Hexagonal HfIr6Ge6 from first principles

This crystal was derived from HfCo6Ge6 (P6/mmm) by replacing Co by Ir.

r2SCAN: meta-GGA DFT (our DFT code), gave the structure
HSE06: hybrid DFT (our DFT code), at the r2SCAN geometry
PBEsol: plane-wave DFT (our DFT code), relaxed for itself
PET-OMat-S: machine-learned potential, relaxed for itself

Computing times, on virtual CPUs of a shared AMD EPYC server
Method | k-points | One run
r2SCAN (our DFT code) | 7×7×4 | 55 s on 1 CPU
r2SCAN (VASP) | 7×7×4 | not given
PBEsol (our DFT code) | 7×7×4 | 35 s on 1 CPU
MS0 (VASP) | 7×7×4 | not given
r2SCAN (our DFT code, second run) | 7×7×4 | 46 s on 1 CPU
HSE06 (our DFT code) | 7×7×4 | 69 s on 8 CPUs
PET-OMat-S | n/a | under 1 s on 1 CPU
One run is the wall time to compute the 13-atom cell from scratch, at fixed geometry with those k-points, plus any analysis of its bands, orbitals and charges, which differs between methods.

A machine-learned potential finds that this structure, once disturbed, distorts and gains at least 158 meV per atom. HSE06 tends to make a metal's bands too wide and its moments too large, so a GGA is often nearer to measurement. The density of states is a broadened average over interpolated bands, and can be 20% or more from the value at the Fermi level itself.

The crystal is hexagonal (P6/mmm). Its primitive cell in POSCAR format:
HfIr6Ge6
1.0
5.4943 0 0
-2.7471 4.7582 0
0 0 7.8281
Ir Ge Hf
6 6 1
Direct
0.5 0 0.2494
0.5 0 0.7506
0.5 0.5 0.2494
0.5 0.5 0.7506
0 0.5 0.2494
0 0.5 0.7506
0.3333 0.6667 0
0.6667 0.3333 0
0.3333 0.6667 0.5
0.6667 0.3333 0.5
0 0 0.3367
0 0 0.6633
0 0 0

Method | Formation energy (eV/atom) | Volume per atom (Å³) | Density of states within 0.4 eV of E_F (states/eV per atom) | Highest phonon at Γ (cm⁻¹)
r2SCAN | −0.224 | 15.74 | 0.25 | n/a
HSE06 | n/a | n/a | 0.18 | n/a
PBEsol | −0.256 | 15.59 | 0.29 | 310
PET-OMat-S | −0.194 | 16.21 | n/a | 285

It has no band gap in r2SCAN. It has none in HSE06 either.

At 0 K, PBEsol finds it unstable, with imaginary vibration at the zone centre (down to 115i cm⁻¹).